Relaxed structures: NaAu3S2

Hydrostatic pressure was applied to NaAu3S2. The atoms and the lattice relaxed at each pressure.

NaAu3S2 (C2/m), at 1.5 GPa, relaxed in r2SCAN (VASP):
{"group": "C2/m", "cell": {"a": 16.55, "b": 4.377, "c": 8.193, "beta": 117.17}, "sites": [["Au", "4i", 0.0293, 0, 0.3598], ["Au", "4i", 0.1345, 0.5, 0.2452], ["Au", "4i", 0.1879, 0.5, 0.6473], ["Na", "4i", 0.1414, 0, 0.9843], ["S", "4i", 0.0051, 0.5, 0.7545], ["S", "4i", 0.2262, 0, 0.756]]}

NaAu3S2 (C2/m), at 1.5 GPa, relaxed in PBE (VASP):
{"group": "C2/m", "cell": {"a": 16.91, "b": 4.403, "c": 8.287, "beta": 116.77}, "sites": [["Au", "4i", 0.0296, 0, 0.3604], ["Au", "4i", 0.1374, 0.5, 0.2467], ["Au", "4i", 0.1892, 0.5, 0.6494], ["Na", "4i", 0.1401, 0, 0.982], ["S", "4i", 0.0005, 0.5, 0.248], ["S", "4i", 0.2261, 0, 0.7568]]}

NaAu3S2 (C2/m), at 6 GPa, relaxed in r2SCAN (VASP):
{"group": "C2/m", "cell": {"a": 15.896, "b": 3.618, "c": 9.219, "beta": 116.29}, "sites": [["Au", "4i", 0.0497, 0, 0.3982], ["Au", "4i", 0.1303, 0.5, 0.2244], ["Au", "4i", 0.1472, 0.5, 0.6064], ["Na", "4i", 0.1453, 0, 0.9863], ["S", "4i", 0.0189, 0.5, 0.7941], ["S", "4i", 0.2284, 0, 0.7835]]}

NaAu3S2 (C2/m), at 6 GPa, relaxed in PBE (VASP):
{"group": "C2/m", "cell": {"a": 16.063, "b": 3.679, "c": 9.103, "beta": 115.93}, "sites": [["Au", "4i", 0.0445, 0, 0.3907], ["Au", "4i", 0.1321, 0.5, 0.2296], ["Au", "4i", 0.1431, 0.5, 0.6005], ["Na", "4i", 0.1484, 0, 0.9878], ["S", "4i", 0.0191, 0.5, 0.8026], ["S", "4i", 0.2261, 0, 0.7731]]}
